Relaxed structures: Sr2IrNi

In Sr2IrNi, every Ni atom was replaced by Cu or Pt. Each began in the structure of Sr2IrNi, and the atoms and the lattice relaxed within its symmetry.

Sr2IrNi (R3m), relaxed in PBEsol (Quantum ESPRESSO):
{"group": "R3m", "cell": {"a": 4.156, "c": 23.765}, "sites": [["Ir", "3a", 0, 0, 0.2511], ["Ni", "3a", 0, 0, 0.5847], ["Sr", "3a", 0, 0, 0.8361], ["Sr", "3a", 0, 0, 0.9997]]}

Sr2IrPt (R3m), held on the lattice of Sr2IrNi, relaxed in r2SCAN (VASP):
{"group": "R3m", "cell": {"a": 4.183, "c": 24.36}, "sites": [["Ir", "3a", 0, 0, 0.7489], ["Pt", "3a", 0, 0, 0.4153], ["Sr", "3a", 0, 0, 0.1666], ["Sr", "3a", 0, 0, 0.9976]]}

Sr2IrPt (R3m), held on the lattice of Sr2IrNi, relaxed in PBEsol (Quantum ESPRESSO):
{"group": "R3m", "cell": {"a": 4.156, "c": 23.765}, "sites": [["Ir", "3a", 0, 0, 0.7489], ["Pt", "3a", 0, 0, 0.4153], ["Sr", "3a", 0, 0, 0.1673], ["Sr", "3a", 0, 0, 0.9969]]}
